Monoclinic Li4Ga4Al2SnGe from first principles

This crystal was derived from Li2Ga2AlGe (Cm; itself made from LiGaGe by substitution) by replacing 50% of the Ge by Sn in an ordered pattern.

Method
GPAW relaxed the cell in PBEsol, with GPAW's PBE PAW data sets, plane waves to 550 eV, Gaussian smearing of 0.1 eV. A copy was also relaxed with the machine-learned potential PET-OMat-S.

Computing times, on virtual CPUs of a shared server
Method | k-points | One run
PBEsol (GPAW) | 8×5×5 | 5 min on 6 CPUs
r2SCAN+rVV10 (VASP) | 8×5×5 | not given
PET-OMat-S | n/a | under 1 s on 1 CPU
One run is the wall time to compute the 12-atom cell from scratch, at fixed geometry with those k-points, plus any analysis of its bands, orbitals and charges, which differs between methods.

The density of states is a broadened average over interpolated bands, and can be 20% or more from the value at the Fermi level itself.

Structure
The crystal is monoclinic (Cm). Its primitive cell in POSCAR format:
Li4Ga4Al2SnGe
1.0
-0.0001 4.2964 0
3.5318 0.0001 -6.5776
-4.322 2.1482 -6.5032
Li Al Ga Sn Ge
4 2 4 1 1
Direct
0.3693 0.3667 0.2613
0.1119 0.1155 0.7763
0.8795 0.8807 0.2409
0.6206 0.6161 0.7588
0.2257 0.554 0.5486
0.9767 0.6411 0.0467
0.7845 0.4634 0.4311
0.0305 0.3625 0.9391
0.2843 0.9382 0.4313
0.5213 0.8577 0.9574
0.7225 0.0617 0.5551
0.4733 0.1424 0.0535

Properties
Property | Method and value
Formation energy (eV/atom) | PBEsol gives −0.195, PET-OMat-S gives −0.191
Volume per atom (Å³) | PBEsol gives 18.40, PET-OMat-S gives 18.82
Bulk modulus (GPa) | PET-OMat-S gives 44
Density of states within 0.4 eV of E_F (states/eV per atom) | PBEsol gives 0.27

It has no band gap in PBEsol. Local-orbital PBE in the program CP2K has no result, as its relaxation didn't settle in 14 steps.

Stability
At 0 K, PET-OMat-S finds no imaginary vibration in a supercell of 24 atoms. Its PBEsol energy of mixing from Li2Ga2AlGe and Li2Ga2AlSn in the P1 structure is +3 meV/atom.